Relaxed structures from a DFT study of interstitial O in GaN (P63mc)

They can include metastable forms, forms that only their symmetry keeps from distorting, and reference structures, such as a clean host or a free molecule. Many lattices were held, and may come from another functional.

A supercell with the defect (36 Ga, 36 N and 1 O atoms, charge -2), relaxed in r2SCAN:
73
Lattice="9.567 0 0 4.7835 8.2853 0 0 0 10.3854" pbc="T T T"
Ga 6.381 1.835 0.002
Ga 3.097 1.899 0.033
Ga 9.666 1.899 0.032
Ga 11.165 4.495 0.032
Ga 9.577 7.371 0.002
Ga 12.752 7.371 0.002
O 1.595 2.761 0.786
N 4.775 4.597 1.939
N 7.976 4.597 1.939
N 6.375 7.369 1.939
N 6.375 1.83 1.962
N 9.572 7.366 1.962
N 12.747 7.366 1.962
N 3.309 1.768 2.074
N 9.442 1.768 2.074
N 11.159 4.741 2.074
Ga 1.592 0.97 2.547
Ga 3.142 3.654 2.547
Ga 9.609 3.654 2.547
Ga 4.832 0.888 2.649
Ga 7.919 0.889 2.649
Ga 6.375 3.672 2.567
Ga 4.774 6.446 2.567
Ga 7.977 6.446 2.567
Ga 11.16 6.5 2.649
N 1.597 0.92 4.538
N 3.194 3.686 4.538
N 6.381 3.673 4.529
N 9.567 3.686 4.538
N 4.776 6.452 4.529
N 7.985 6.452 4.529
N 4.814 0.907 4.605
N 7.948 0.907 4.605
N 11.164 6.478 4.605
Ga 3.196 1.841 5.159
Ga 6.38 1.847 5.234
Ga 9.565 1.841 5.159
Ga 4.789 4.607 5.154
Ga 7.972 4.607 5.154
Ga 11.164 4.61 5.159
Ga 6.381 7.364 5.153
Ga 9.567 7.365 5.234
Ga 12.762 7.365 5.234
N 3.19 1.836 7.109
N 9.56 1.836 7.109
N 4.803 4.613 7.095
N 7.948 4.613 7.095
N 11.159 4.605 7.109
N 6.375 7.337 7.095
N 6.375 1.841 7.18
N 9.562 7.361 7.18
N 12.755 7.361 7.18
Ga 1.591 0.898 7.735
Ga 3.203 3.69 7.735
Ga 9.547 3.69 7.735
Ga 4.763 0.928 7.824
Ga 7.988 0.929 7.823
Ga 6.375 3.69 7.788
Ga 4.789 6.437 7.788
Ga 7.961 6.437 7.788
Ga 11.159 6.421 7.824
N 1.597 0.807 9.621
N 3.293 3.742 9.621
N 9.47 3.743 9.621
N 6.381 3.683 9.739
N 4.785 6.447 9.739
N 7.976 6.447 9.739
N 4.767 0.934 9.767
N 7.995 0.934 9.766
N 11.165 6.424 9.766
Ga 4.794 4.61 10.358
Ga 7.968 4.609 10.358
Ga 6.381 7.359 10.358

A supercell with the defect (96 Ga, 96 N and 1 O atoms, charge -2), relaxed in r2SCAN:
193
Lattice="12.756 0 0 6.378 11.047 0 0 0 15.5782" pbc="T T T"
Ga 6.359 1.839 0.003
Ga 9.586 1.839 0.003
Ga 3.092 1.898 0.044
Ga 12.853 1.897 0.042
Ga 14.351 4.49 0.044
Ga 7.973 4.601 0.002
Ga 12.769 7.35 0.003
Ga 15.934 7.349 0.003
Ga 6.376 7.367 0.003
Ga 9.571 7.367 0.003
Ga 11.155 10.145 0.003
Ga 14.351 10.127 0.004
Ga 17.547 10.145 0.003
O 1.594 2.761 0.808
N 4.777 4.599 1.943
N 11.167 4.598 1.943
N 7.972 10.134 1.943
N 6.401 1.837 1.962
N 9.543 1.837 1.963
N 7.972 4.602 1.961
N 6.376 7.365 1.962
N 9.567 7.365 1.961
N 12.747 7.386 1.963
N 15.953 7.386 1.963
N 11.176 10.108 1.962
N 14.35 10.126 1.966
N 17.524 10.107 1.962
N 3.324 1.763 2.08
N 12.62 1.763 2.078
N 14.35 4.759 2.08
Ga 1.594 0.977 2.549
Ga 12.804 3.654 2.549
Ga 4.852 0.881 2.649
Ga 7.972 0.922 2.598
Ga 11.093 0.881 2.649
Ga 3.142 3.655 2.55
Ga 6.365 3.678 2.586
Ga 9.58 3.678 2.586
Ga 4.773 6.434 2.586
Ga 7.972 6.444 2.587
Ga 11.171 6.434 2.586
Ga 14.35 6.522 2.649
Ga 6.381 9.219 2.586
Ga 9.563 9.219 2.586
Ga 12.754 9.204 2.598
Ga 15.946 9.204 2.598
N 7.973 6.445 4.548
N 1.595 0.92 4.551
N 4.817 0.902 4.607
N 7.973 0.918 4.562
N 11.13 0.903 4.607
N 3.192 3.684 4.552
N 6.379 3.68 4.552
N 9.567 3.68 4.552
N 12.756 3.683 4.551
N 4.783 6.446 4.552
N 11.164 6.446 4.551
N 14.351 6.482 4.607
N 6.376 9.208 4.552
N 9.57 9.208 4.552
N 12.759 9.208 4.562
N 15.944 9.207 4.562
Ga 3.194 1.839 5.161
Ga 6.389 1.843 5.208
Ga 9.557 1.843 5.207
Ga 12.752 1.839 5.161
Ga 4.777 4.599 5.177
Ga 7.973 4.603 5.18
Ga 11.17 4.599 5.176
Ga 14.351 4.608 5.161
Ga 6.378 7.366 5.18
Ga 9.568 7.366 5.18
Ga 12.75 7.373 5.208
Ga 15.953 7.373 5.208
Ga 7.973 10.137 5.176
Ga 11.166 10.117 5.208
Ga 14.351 10.127 5.2
Ga 17.537 10.117 5.207
N 3.192 1.838 7.136
N 12.751 1.838 7.136
N 4.788 4.605 7.141
N 7.972 4.605 7.14
N 11.156 4.605 7.141
N 14.35 4.607 7.136
N 6.379 7.363 7.14
N 9.564 7.363 7.14
N 7.972 10.121 7.141
N 6.385 1.842 7.162
N 9.558 1.842 7.161
N 12.75 7.37 7.162
N 15.95 7.37 7.162
N 11.163 10.118 7.162
N 14.35 10.126 7.161
N 17.536 10.118 7.162
Ga 1.594 0.922 7.765
Ga 4.782 0.921 7.78
Ga 7.972 0.92 7.805
Ga 11.161 0.921 7.78
Ga 3.187 3.681 7.765
Ga 6.38 3.684 7.784
Ga 9.564 3.684 7.783
Ga 12.756 3.681 7.765
Ga 4.786 6.444 7.784
Ga 7.972 6.444 7.78
Ga 11.157 6.444 7.783
Ga 14.35 6.442 7.78
Ga 6.378 9.202 7.783
Ga 9.565 9.202 7.783
Ga 12.756 9.205 7.805
Ga 15.944 9.205 7.805
N 1.595 0.916 9.72
N 4.789 0.918 9.734
N 11.157 0.918 9.734
N 3.194 3.685 9.72
N 6.385 3.68 9.735
N 9.561 3.68 9.734
N 12.753 3.685 9.72
N 7.973 6.445 9.737
N 14.351 6.45 9.734
N 4.785 6.451 9.735
N 11.162 6.451 9.734
N 6.373 9.202 9.734
N 9.574 9.202 9.734
N 7.973 0.919 9.757
N 12.758 9.207 9.757
N 15.944 9.207 9.757
Ga 3.19 1.841 10.364
Ga 6.375 1.841 10.392
Ga 9.571 1.841 10.392
Ga 12.756 1.841 10.364
Ga 4.791 4.607 10.363
Ga 7.973 4.603 10.386
Ga 11.156 4.607 10.363
Ga 14.351 4.604 10.364
Ga 6.379 7.365 10.386
Ga 9.568 7.365 10.386
Ga 12.759 7.362 10.392
Ga 15.944 7.362 10.392
Ga 7.973 10.119 10.363
Ga 11.161 10.13 10.392
Ga 14.351 10.126 10.403
Ga 17.542 10.13 10.392
N 3.189 1.84 12.3
N 6.374 1.839 12.344
N 9.57 1.839 12.344
N 12.754 1.84 12.3
N 4.807 4.616 12.297
N 7.972 4.604 12.335
N 11.136 4.616 12.296
N 14.35 4.603 12.3
N 6.378 7.363 12.335
N 9.566 7.364 12.336
N 12.759 7.361 12.344
N 15.941 7.361 12.344
N 7.972 10.097 12.296
N 11.16 10.13 12.344
N 17.539 10.13 12.344
N 14.35 10.126 12.352
Ga 1.594 0.9 12.939
Ga 3.205 3.691 12.941
Ga 12.738 3.691 12.94
Ga 4.763 0.932 13.006
Ga 7.972 0.923 12.995
Ga 11.18 0.931 13.006
Ga 6.375 3.684 12.982
Ga 9.568 3.684 12.982
Ga 4.784 6.44 12.982
Ga 7.972 6.444 12.984
Ga 11.16 6.44 12.983
Ga 14.35 6.42 13.006
Ga 6.38 9.206 12.982
Ga 9.564 9.206 12.982
Ga 12.752 9.203 12.995
Ga 15.947 9.203 12.995
N 1.595 0.8 14.824
N 3.294 3.743 14.827
N 12.651 3.743 14.825
N 7.973 0.922 14.946
N 6.4 3.682 14.934
N 9.546 3.682 14.934
N 7.973 6.445 14.939
N 4.794 6.464 14.934
N 11.152 6.463 14.934
N 6.367 9.189 14.934
N 9.579 9.189 14.934
N 12.756 9.205 14.946
N 15.947 9.205 14.946
N 4.762 0.934 14.951
N 11.183 0.933 14.951
N 14.352 6.418 14.951
Ga 4.801 4.613 15.553
Ga 11.146 4.612 15.554
Ga 7.973 10.109 15.553

A supercell with the defect (36 Ga, 36 N and 1 O atoms, charge -2), relaxed in HSE06 with r2SCAN's correction to the forces for the k-mesh:
73
Lattice="9.5511 0 0 4.7755 8.2715 0 0 0 10.3603" pbc="T T T"
Ga 6.37 1.832 0.001
Ga 3.089 1.896 0.03
Ga 9.65 1.896 0.03
Ga 11.146 4.485 0.03
Ga 9.56 7.358 0.001
Ga 12.731 7.359 0.001
O 1.591 2.757 0.778
N 4.768 4.59 1.936
N 7.962 4.59 1.935
N 6.365 7.356 1.935
N 6.365 1.827 1.959
N 9.556 7.354 1.96
N 12.725 7.354 1.96
N 3.3 1.767 2.071
N 9.429 1.767 2.071
N 11.141 4.73 2.071
Ga 1.589 0.967 2.541
Ga 3.138 3.649 2.541
Ga 9.592 3.649 2.541
Ga 4.821 0.889 2.64
Ga 7.908 0.889 2.64
Ga 6.365 3.666 2.561
Ga 4.767 6.435 2.561
Ga 7.964 6.435 2.561
Ga 11.141 6.487 2.64
N 1.595 0.918 4.53
N 3.19 3.68 4.53
N 6.37 3.668 4.519
N 9.551 3.68 4.53
N 4.769 6.441 4.519
N 7.971 6.441 4.52
N 4.805 0.906 4.593
N 7.935 0.906 4.593
N 11.146 6.466 4.593
Ga 3.19 1.838 5.145
Ga 9.549 1.838 5.145
Ga 4.781 4.599 5.141
Ga 7.959 4.599 5.141
Ga 11.146 4.602 5.145
Ga 6.37 7.351 5.141
Ga 6.37 1.843 5.219
Ga 9.551 7.353 5.219
Ga 12.74 7.353 5.219
N 3.185 1.833 7.093
N 9.544 1.833 7.093
N 4.795 4.605 7.079
N 7.935 4.605 7.079
N 11.141 4.598 7.093
N 6.365 7.324 7.08
N 6.365 1.838 7.162
N 9.546 7.349 7.162
N 12.734 7.349 7.162
Ga 1.589 0.897 7.716
Ga 3.199 3.684 7.716
Ga 9.532 3.684 7.716
Ga 4.756 0.927 7.804
Ga 7.974 0.927 7.804
Ga 6.365 3.683 7.768
Ga 4.781 6.426 7.768
Ga 7.949 6.426 7.768
Ga 11.141 6.411 7.804
N 1.594 0.803 9.598
N 3.289 3.737 9.598
N 9.452 3.738 9.598
N 4.76 0.932 9.743
N 7.98 0.932 9.743
N 6.37 3.678 9.716
N 4.778 6.436 9.716
N 7.963 6.436 9.716
N 11.146 6.415 9.743
Ga 4.786 4.602 10.332
Ga 7.954 4.602 10.332
Ga 6.37 7.346 10.332

A supercell with the defect (36 Ga, 36 N and 1 O atoms, charge -2), relaxed in PBEsol with r2SCAN's correction to the forces for the k-mesh:
73
Lattice="9.5416 0 0 4.7708 8.2633 0 0 0 10.3637" pbc="T T T"
Ga 6.363 1.83 0.003
Ga 3.092 1.891 0.031
Ga 9.634 1.891 0.03
Ga 11.135 4.488 0.032
Ga 9.552 7.352 0.002
Ga 12.718 7.352 0.002
O 1.589 2.753 0.798
N 4.762 4.584 1.935
N 7.955 4.584 1.934
N 6.358 7.35 1.934
N 6.358 1.825 1.958
N 9.546 7.346 1.958
N 12.712 7.347 1.957
N 3.303 1.761 2.068
N 9.413 1.762 2.068
N 11.13 4.731 2.068
Ga 1.587 0.969 2.537
Ga 3.133 3.644 2.538
Ga 9.585 3.643 2.538
Ga 4.821 0.885 2.647
Ga 7.895 0.885 2.647
Ga 6.359 3.662 2.562
Ga 4.761 6.429 2.562
Ga 7.955 6.429 2.562
Ga 11.13 6.485 2.646
N 1.593 0.918 4.526
N 3.187 3.676 4.526
N 6.365 3.663 4.518
N 9.543 3.676 4.526
N 4.764 6.435 4.518
N 7.965 6.435 4.518
N 4.802 0.904 4.596
N 7.927 0.905 4.597
N 11.135 6.461 4.596
Ga 3.187 1.837 5.147
Ga 9.541 1.837 5.147
Ga 4.776 4.595 5.142
Ga 7.952 4.595 5.142
Ga 11.135 4.597 5.146
Ga 6.364 7.345 5.142
Ga 6.364 1.843 5.225
Ga 9.541 7.346 5.225
Ga 12.729 7.346 5.225
N 3.182 1.831 7.094
N 9.534 1.831 7.093
N 4.79 4.6 7.08
N 7.927 4.6 7.08
N 11.129 4.593 7.094
N 6.358 7.317 7.079
N 6.358 1.836 7.166
N 9.536 7.341 7.166
N 12.722 7.341 7.166
Ga 1.587 0.896 7.718
Ga 3.195 3.68 7.719
Ga 9.522 3.68 7.718
Ga 4.75 0.926 7.807
Ga 7.966 0.926 7.807
Ga 6.358 3.68 7.773
Ga 4.777 6.42 7.773
Ga 7.94 6.419 7.773
Ga 11.129 6.404 7.807
N 1.593 0.807 9.601
N 3.281 3.73 9.603
N 9.447 3.732 9.602
N 4.755 0.931 9.745
N 7.972 0.931 9.745
N 6.365 3.673 9.719
N 4.773 6.43 9.719
N 7.956 6.43 9.719
N 11.135 6.408 9.745
Ga 4.781 4.597 10.338
Ga 7.947 4.597 10.338
Ga 6.364 7.34 10.338
